Relaxed structures: BaCu2SnSe4

Biaxial strain was applied to BaCu2SnSe4 in the (100) plane. Positive strain is tensile. The atoms and the rest of the lattice relaxed, so that the only stress is the imposed one.

BaCu2SnSe4 (Ama2), -0.8% biaxial strain in the (100) plane, relaxed in PBE (Quantum ESPRESSO) (doubtful):
{"group": "Ama2", "cell": {"a": 11.285, "b": 11.335, "c": 6.794}, "sites": [["Ba", "4a", 0, 0, 0.6307], ["Cu", "8c", 0.1296, 0.2788, 0.7295], ["Se", "4b", 0.25, 0.1111, 0.8544], ["Se", "4b", 0.25, 0.437, 0.8818], ["Se", "8c", 0.0686, 0.2551, 0.3868], ["Sn", "4b", 0.25, 0.1488, 0.2301]]}

BaCu2SnSe4 (Ama2), -1.6% biaxial strain in the (100) plane, relaxed in PBE (Quantum ESPRESSO) (doubtful):
{"group": "Ama2", "cell": {"a": 11.356, "b": 11.243, "c": 6.739}, "sites": [["Ba", "4a", 0, 0, 0.3706], ["Cu", "8c", 0.1297, 0.221, 0.7696], ["Se", "4b", 0.25, 0.0633, 0.6153], ["Se", "4b", 0.25, 0.3906, 0.6474], ["Se", "8c", 0.0687, 0.2443, 0.1139], ["Sn", "4b", 0.25, 0.3505, 0.2701]]}

BaCu2SnSe4 (Ama2), -2.4% biaxial strain in the (100) plane, relaxed in PBE (Quantum ESPRESSO) (doubtful):
{"group": "Ama2", "cell": {"a": 11.407, "b": 11.152, "c": 6.684}, "sites": [["Ba", "4a", 0, 0, 0.6276], ["Cu", "8c", 0.13, 0.2788, 0.7314], ["Se", "4b", 0.25, 0.1071, 0.851], ["Se", "4b", 0.25, 0.4362, 0.8878], ["Se", "8c", 0.0688, 0.2564, 0.3855], ["Sn", "4b", 0.25, 0.1501, 0.2295]]}

BaCu2SnSe4 (Ama2), -2.4% biaxial strain in the (100) plane, other dimensions held, relaxed in PBE (Quantum ESPRESSO) (doubtful):
{"group": "Ama2", "cell": {"a": 11.22, "b": 11.152, "c": 6.684}, "sites": [["Ba", "4a", 0, 0, 0.6269], ["Cu", "8c", 0.13, 0.2789, 0.732], ["Se", "4b", 0.25, 0.1054, 0.8509], ["Se", "4b", 0.25, 0.437, 0.8875], ["Se", "8c", 0.0687, 0.258, 0.3863], ["Sn", "4b", 0.25, 0.1501, 0.2277]]}
